Relaxed structures: YIn15P16

A second Y atom was put on In sites at different distances from the first, in Y-doped InP. All runs used one cell of 32 atoms, in which the atoms and the lattice relaxed.

YIn15P16 (Im-3m), relaxed in r2SCAN:
{"group": "Im-3m", "cell": {"a": 11.016}, "sites": [["In", "6b", 0, 0, 0.5], ["In", "24h", 0, 0.2507, 0.2507], ["P", "8c", 0.25, 0.25, 0.25], ["P", "12d", 0, 0.25, 0.5], ["P", "12e", 0, 0, 0.2567], ["Y", "2a", 0, 0, 0]]}

YIn15P16 (Im-3m), relaxed in PBEsol:
{"group": "Im-3m", "cell": {"a": 10.941}, "sites": [["In", "6b", 0, 0, 0.5], ["In", "24h", 0, 0.2505, 0.2505], ["P", "8c", 0.25, 0.25, 0.25], ["P", "12d", 0, 0.25, 0.5], ["P", "12e", 0, 0, 0.2561], ["Y", "2a", 0, 0, 0]]}

YIn15P16 (Im-3m), relaxed in r2SCAN+SOC:
{"group": "Im-3m", "cell": {"a": 11.012}, "sites": [["In", "6b", 0, 0, 0.5], ["In", "24h", 0, 0.2507, 0.2507], ["P", "8c", 0.25, 0.25, 0.25], ["P", "12d", 0, 0.25, 0.5], ["P", "12e", 0, 0, 0.2567], ["Y", "2a", 0, 0, 0]]}

YIn7P8 (Fmmm), close pair, relaxed in r2SCAN:
{"group": "Fmmm", "cell": {"a": 11.033, "b": 15.604, "c": 15.653}, "sites": [["In", "8i", 0, 0, 0.3754], ["In", "16k", 0.25, 0.1263, 0.25], ["In", "16m", 0, 0.2497, 0.3758], ["In", "16o", 0.2486, 0.1253, 0.5], ["P", "8h", 0, 0.1253, 0.5], ["P", "8h", 0, 0.1288, 0], ["P", "16j", 0.25, 0.25, 0.1245], ["P", "16m", 0, 0.1288, 0.2535], ["P", "16n", 0.2429, 0, 0.3747], ["Y", "8i", 0, 0, 0.1274]]}

YIn7P8 (started in Fmmm), close pair, relaxed in PBEsol:
{"group": "Fmm2", "cell": {"a": 10.974, "b": 15.467, "c": 15.531}, "sites": [["In", "4a", 0, 0, 0.2501], ["In", "4a", 0, 0, 0.4999], ["In", "8c", 0, 0.2498, 0.999], ["In", "8c", 0, 0.2498, 0.7511], ["In", "16e", 0.2491, 0.1249, 0.375], ["In", "16e", 0.25, 0.1262, 0.625], ["P", "8b", 0.25, 0.25, 0.2504], ["P", "8b", 0.25, 0.25, 0.4992], ["P", "8c", 0, 0.1253, 0.375], ["P", "8c", 0, 0.128, 0.875], ["P", "8c", 0, 0.1288, 0.6215], ["P", "8c", 0, 0.1289, 0.1285], ["P", "8d", 0.2431, 0, 0.2497], ["P", "8d", 0.2432, 0, 0.5006], ["Y", "4a", 0, 0, 0.0025], ["Y", "4a", 0, 0, 0.7475]]}

YIn7P8 (Fmmm), close pair, relaxed in r2SCAN+SOC:
{"group": "Fmmm", "cell": {"a": 11.028, "b": 15.601, "c": 15.648}, "sites": [["In", "8i", 0, 0, 0.3755], ["In", "16k", 0.25, 0.1263, 0.25], ["In", "16m", 0, 0.2498, 0.3758], ["In", "16o", 0.2486, 0.1253, 0.5], ["P", "8h", 0, 0.1254, 0.5], ["P", "8h", 0, 0.1288, 0], ["P", "16j", 0.25, 0.25, 0.1246], ["P", "16m", 0, 0.1288, 0.2535], ["P", "16n", 0.2428, 0, 0.3747], ["Y", "8i", 0, 0, 0.1274]]}

YIn7P8 (P4/mmm), far pair, relaxed in r2SCAN:
{"group": "P4/mmm", "cell": {"a": 7.797, "c": 5.557}, "sites": [["In", "1c", 0.5, 0.5, 0], ["In", "2f", 0, 0.5, 0], ["In", "4k", 0.2506, 0.2506, 0.5], ["P", "1b", 0, 0, 0.5], ["P", "1d", 0.5, 0.5, 0.5], ["P", "2e", 0, 0.5, 0.5], ["P", "4j", 0.2567, 0.2567, 0], ["Y", "1a", 0, 0, 0]]}

YIn7P8 (P4/mmm), far pair, relaxed in PBEsol:
{"group": "P4/mmm", "cell": {"a": 7.736, "c": 5.522}, "sites": [["In", "1c", 0.5, 0.5, 0], ["In", "2f", 0, 0.5, 0], ["In", "4k", 0.2501, 0.2501, 0.5], ["P", "1b", 0, 0, 0.5], ["P", "1d", 0.5, 0.5, 0.5], ["P", "2e", 0, 0.5, 0.5], ["P", "4j", 0.2566, 0.2566, 0], ["Y", "1a", 0, 0, 0]]}

YIn7P8 (P4/mmm), far pair, relaxed in r2SCAN+SOC:
{"group": "P4/mmm", "cell": {"a": 7.794, "c": 5.556}, "sites": [["In", "1c", 0.5, 0.5, 0], ["In", "2f", 0, 0.5, 0], ["In", "4k", 0.2506, 0.2506, 0.5], ["P", "1b", 0, 0, 0.5], ["P", "1d", 0.5, 0.5, 0.5], ["P", "2e", 0, 0.5, 0.5], ["P", "4j", 0.2567, 0.2567, 0], ["Y", "1a", 0, 0, 0]]}
